TaTi3V2Cu2 (Pmm2)

This crystal was derived from Ti2VAu (P42/mmc) by replacing Au by Cu, then replacing 25% of the Ti by Ta in an ordered pattern.

We optimised the atoms and lattice with plane-wave r2SCAN, keeping the symmetry. For comparison we relaxed it with PBEsol, the machine-learned potential SevenNet-0 and r2SCAN+D3(BJ).

Computing times, on virtual CPUs of a shared AMD EPYC server
Method | k-points | One run
r2SCAN | 8×8×8 | 2 min on 1 CPU
PBEsol | 8×8×8 | 80 s on 1 CPU
r2SCAN+D3(BJ) | 8×8×8 | 77 s on 1 CPU
SevenNet-0 | n/a | under 1 s on 1 CPU
One run is the wall time to compute the 8-atom cell from scratch, at fixed geometry with those k-points, plus any analysis of its bands, orbitals and charges, which differs between methods.

The density of states is a broadened average over interpolated bands, and can be 20% or more from the value at the Fermi level itself.

Orthorhombic, Pmm2 (No. 25), with a = 4.851 Å, b = 4.871 Å, c = 4.947 Å
Ta 1a (0, 0, 0.744)
Ti 1a (0, 0, 0.250), 2h (1/2, 0.254, 0.998)
V 2f (0.249, 1/2, 0.504)
Cu 1b (0, 1/2, 0.005), 1c (1/2, 0, 0.496)

At 0 K, r2SCAN finds no imaginary vibration at the zone centre. Its r2SCAN energy of mixing from Ti2VCu and Ta2VCu in the P42/mmc structure is −12 meV/atom.

Formation energy (eV/atom): r2SCAN gives 0.008, PBEsol gives −0.011, SevenNet-0 gives 0.011, r2SCAN+D3(BJ) gives 0.005
Volume per atom (Å³): r2SCAN gives 14.61, PBEsol gives 14.29, SevenNet-0 gives 14.94, r2SCAN+D3(BJ) gives 14.31
Bulk modulus (GPa): SevenNet-0 gives 146
Density of states within 0.4 eV of E_F (states/eV per atom): r2SCAN gives 0.94, PBEsol gives 1.00, r2SCAN+D3(BJ) gives 0.92

It has no band gap in r2SCAN, and the states at the Fermi level are mainly V d and Ti d.